Relaxed structures: ZrSn2Se6

Sheets with different numbers of (0001) layers were taken from layered ZrSn2Se6, stacked as in the bulk. Each sheet stands free in vacuum, and its atoms and in-plane lattice relaxed.

ZrSn2Se6 (P-31m), relaxed in HSE06+D3 (VASP):
{"group": "P-31m", "cell": {"a": 6.612, "c": 6.422}, "sites": [["Se", "6k", 0, 0.3353, 0.2438], ["Sn", "2c", "1/3", "2/3", 0], ["Zr", "1a", 0, 0, 0]]}

ZrSn2Se6 (P-31m), relaxed in rVV10 (our DFT code) (doubtful: it relaxed to a cell whose proportions differ from the given one's by over 8%):
{"group": "P-31m", "cell": {"a": 6.821, "c": 6.033}, "sites": [["Se", "6k", 0, 0.3279, 0.2648], ["Sn", "2c", "1/3", "2/3", 0], ["Zr", "1a", 0, 0, 0]]}

A sheet of ZrSn2Se6 (P-31m), 1 layer, relaxed in HSE06+D3 (VASP):
9
Lattice="6.6151 0 0 -3.3076 5.7289 0 0 0 16.1959" pbc="T T F"
Se 2.22 0 6.53
Se -1.11 1.922 6.53
Se 2.198 3.807 6.53
Zr 0 0 8.098
Sn 3.308 1.91 8.098
Sn 0 3.819 8.098
Se 4.395 0 9.666
Se 1.11 1.922 9.666
Se -2.198 3.807 9.666

A sheet of ZrSn2Se6 (P-31m), 1 layer, relaxed in rVV10 (our DFT code):
9
Lattice="6.7466 0 0 -3.3733 5.8428 0 0 0 16.1959" pbc="T T F"
Se 2.237 0 6.488
Se -1.118 1.937 6.488
Se 2.255 3.906 6.488
Zr 0 0 8.098
Sn 3.373 1.948 8.098
Sn 0 3.895 8.098
Se 4.51 0 9.708
Se 1.118 1.937 9.708
Se -2.255 3.906 9.708

A sheet of ZrSn2Se6 (P-31m), 1 layer, relaxed in r2SCAN+D3(BJ) (our DFT code):
9
Lattice="6.6322 0 0 -3.3161 5.7437 0 0 0 16.1959" pbc="T T F"
Se 2.224 0 6.524
Se -1.112 1.926 6.524
Se 2.204 3.818 6.524
Zr 0 0 8.098
Sn 3.316 1.915 8.098
Sn 0 3.829 8.098
Se 4.408 0 9.672
Se 1.112 1.926 9.672
Se -2.204 3.818 9.672

A sheet of ZrSn2Se6 (P-31m), 2 layers, relaxed in HSE06+D3 (VASP):
18
Lattice="6.6143 0 0 -3.3071 5.7281 0 0 0 22.2519" pbc="T T F"
Se 2.237 0 6.331
Se -1.119 1.937 6.331
Se 2.189 3.791 6.331
Zr 0 0 7.842
Sn 3.307 1.909 7.923
Sn 0 3.819 7.923
Se 4.414 0 9.464
Se 1.1 1.905 9.464
Se -2.207 3.823 9.464
Se 2.2 0 12.788
Se -1.1 1.905 12.788
Se 2.207 3.823 12.788
Sn 3.307 1.909 14.329
Sn 0 3.819 14.329
Zr 0 0 14.41
Se 4.377 0 15.921
Se 1.119 1.937 15.921
Se -2.189 3.791 15.921

A sheet of ZrSn2Se6 (P-31m), 2 layers, relaxed in rVV10 (our DFT code):
18
Lattice="6.777 0 0 -3.3885 5.869 0 0 0 22.2519" pbc="T T F"
Se 2.324 0 6.47
Se -1.162 2.013 6.47
Se 2.227 3.857 6.47
Zr 0 0 7.749
Sn 3.388 1.956 8.21
Sn 0 3.913 8.21
Se 4.631 0 9.671
Se 1.073 1.858 9.671
Se -2.316 4.011 9.671
Se 2.146 0 12.581
Se -1.073 1.858 12.581
Se 2.316 4.011 12.581
Sn 3.388 1.956 14.042
Sn 0 3.913 14.042
Zr 0 0 14.503
Se 4.453 0 15.782
Se 1.162 2.013 15.782
Se -2.227 3.857 15.782

A sheet of ZrSn2Se6 (P-31m), 2 layers, relaxed in r2SCAN+D3(BJ) (our DFT code):
18
Lattice="6.634 0 0 -3.317 5.7452 0 0 0 22.2519" pbc="T T F"
Se 2.268 0 6.407
Se -1.134 1.964 6.407
Se 2.183 3.781 6.407
Zr 0 0 7.825
Sn 3.317 1.915 8.045
Sn 0 3.83 8.045
Se 4.459 0 9.55
Se 1.088 1.884 9.55
Se -2.229 3.861 9.55
Se 2.175 0 12.702
Se -1.088 1.884 12.702
Se 2.229 3.861 12.702
Sn 3.317 1.915 14.207
Sn 0 3.83 14.207
Zr 0 0 14.427
Se 4.366 0 15.845
Se 1.134 1.964 15.845
Se -2.183 3.781 15.845
